Relaxed structures: Pb2SSe

Biaxial strain was applied to a sheet of Pb2SSe in its plane. Positive strain is tensile. Only the atoms relaxed in the strained cells.

A sheet of Pb2SSe, -1.5% biaxial strain in its plane, relaxed in PBEsol (Quantum ESPRESSO) (doubtful):
4
Lattice="4.1866 0 0 0 4.1872 0 0 0 15.9565" pbc="T T F"
Pb 0 0.77 6.581
S 2.093 2.864 6.694
Se 0 0.77 9.372
Pb 2.093 2.864 9.378

A sheet of Pb2SSe, -0.75% biaxial strain in its plane, relaxed in PBEsol (Quantum ESPRESSO) (doubtful):
4
Lattice="4.2185 0 0 0 4.2191 0 0 0 15.9565" pbc="T T F"
Pb 0 0.774 6.592
S 2.109 2.886 6.689
Se 0 0.777 9.377
Pb 2.109 2.886 9.366

A sheet of Pb2SSe, +0.75% biaxial strain in its plane, relaxed in PBEsol (Quantum ESPRESSO) (doubtful):
4
Lattice="4.2822 0 0 0 4.2829 0 0 0 15.9565" pbc="T T F"
Pb 0 0.705 6.607
S 2.141 2.98 6.686
Se 0 0.82 9.381
Pb 2.141 2.929 9.351

A sheet of Pb2SSe, +1.5% biaxial strain in its plane, relaxed in PBEsol (Quantum ESPRESSO):
4
Lattice="4.3141 0 0 0 4.3148 0 0 0 15.9565" pbc="T T F"
Pb 0 0.67 6.611
S 2.157 3.03 6.688
Pb 2.157 2.945 9.347
Se 0 0.844 9.379
